Relaxed structures: AlGaP2

Films of AlGaP2 with (11-20) faces were cut to different thicknesses. Each has the bulk's composition, and bare surfaces. The in-plane lattice was held at the bulk's, and all atoms relaxed.

The (11-20) surface of AlGaP2 (P3m1), 3.9 Å film, relaxed in PBE (VASP):
16
Lattice="12.7724 0 0 0 6.7271 0 0 0 14.9417" pbc="T T F"
P 0.929 3.415 6.335
P 7.292 3.416 6.328
P 10.495 5.523 6.333
P 4.111 5.584 6.323
Ga 9.454 3.616 7.155
Al 3.082 3.69 7.168
Al 6.258 5.311 7.164
Ga 12.662 5.324 7.152
Al 3.082 0.326 7.774
Ga 9.454 0.252 7.787
Al 6.258 1.947 7.778
Ga 12.662 1.96 7.789
P 0.929 0.051 8.607
P 7.292 0.052 8.614
P 4.111 2.221 8.618
P 10.495 2.159 8.609

The (11-20) surface of AlGaP2 (P3m1), 5.8 Å film, relaxed in PBE (VASP):
24
Lattice="12.7724 0 0 0 6.7271 0 0 0 16.8833" pbc="T T F"
P 0.842 3.229 6.313
P 7.212 3.242 6.327
P 4.026 5.738 6.324
P 10.415 5.731 6.316
Ga 12.63 5.265 6.848
Al 3.047 3.712 6.868
Ga 9.424 3.696 6.854
Al 6.226 5.267 6.872
P 7.26 0.008 8.442
P 4.081 2.245 8.442
P 10.469 2.234 8.442
Ga 0.144 2.307 8.442
Al 6.52 2.326 8.442
Ga 9.709 6.65 8.442
P 0.905 6.723 8.442
Al 3.343 6.653 8.442
Al 3.047 3.712 10.016
Ga 9.424 3.696 10.029
Al 6.226 5.267 10.011
Ga 12.63 5.265 10.035
P 0.842 3.229 10.57
P 7.212 3.242 10.556
P 4.026 5.738 10.559
P 10.415 5.731 10.567

The (11-20) surface of AlGaP2 (P3m1), 7.8 Å film, relaxed in PBE (VASP):
32
Lattice="12.7724 0 0 0 6.7271 0 0 0 18.825" pbc="T T F"
P 0.833 3.268 6.32
P 7.202 3.276 6.322
P 4.015 5.704 6.314
P 10.405 5.692 6.325
Ga 12.599 5.261 6.948
Al 3.009 3.732 6.978
Ga 9.391 3.7 6.951
Al 6.185 5.249 6.975
Ga 0.09 2.27 8.349
Al 6.476 2.278 8.342
Al 3.295 6.698 8.336
Ga 9.659 6.691 8.352
P 0.883 0.003 8.455
P 7.241 0.006 8.463
P 4.064 2.244 8.464
P 10.446 2.231 8.457
P 0.883 3.367 10.37
P 7.241 3.37 10.362
P 4.064 5.607 10.361
P 10.446 5.594 10.368
Al 3.295 3.335 10.489
Ga 9.659 3.327 10.473
Ga 0.09 5.634 10.476
Al 6.476 5.642 10.483
Al 3.009 0.368 11.847
Al 6.185 1.886 11.85
Ga 9.391 0.336 11.874
Ga 12.599 1.897 11.876
P 4.015 2.34 12.511
P 10.405 2.328 12.5
P 0.833 6.631 12.505
P 7.202 6.639 12.503

The (11-20) surface of AlGaP2 (P3m1), 9.7 Å film, relaxed in PBE (VASP):
40
Lattice="12.7724 0 0 0 6.7271 0 0 0 20.7666" pbc="T T F"
P 0.811 3.257 6.329
P 7.185 3.266 6.336
P 3.996 5.712 6.33
P 10.386 5.704 6.334
Ga 9.375 3.707 6.935
Ga 12.578 5.254 6.933
Al 2.99 3.733 6.957
Al 6.17 5.246 6.958
P 0.872 0.014 8.426
P 7.236 0.016 8.427
P 4.056 2.232 8.423
P 10.437 2.224 8.43
Ga 0.077 2.277 8.378
Al 6.465 2.282 8.371
Al 3.28 6.692 8.368
Ga 9.651 6.686 8.38
P 0.863 3.349 10.383
Al 3.268 3.354 10.383
P 7.223 3.351 10.383
Ga 9.631 3.355 10.383
Ga 0.066 5.612 10.383
P 4.042 5.623 10.383
Al 6.447 5.618 10.383
P 10.431 5.616 10.383
P 0.872 0.014 12.341
P 7.236 0.016 12.34
P 4.056 2.232 12.343
P 10.437 2.224 12.337
Ga 0.077 2.277 12.389
Al 6.465 2.282 12.396
Al 3.28 6.692 12.399
Ga 9.651 6.686 12.386
Al 2.99 3.733 13.809
Ga 9.375 3.707 13.832
Al 6.17 5.246 13.809
Ga 12.578 5.254 13.834
P 0.811 3.257 14.437
P 7.185 3.266 14.43
P 3.996 5.712 14.436
P 10.386 5.704 14.432
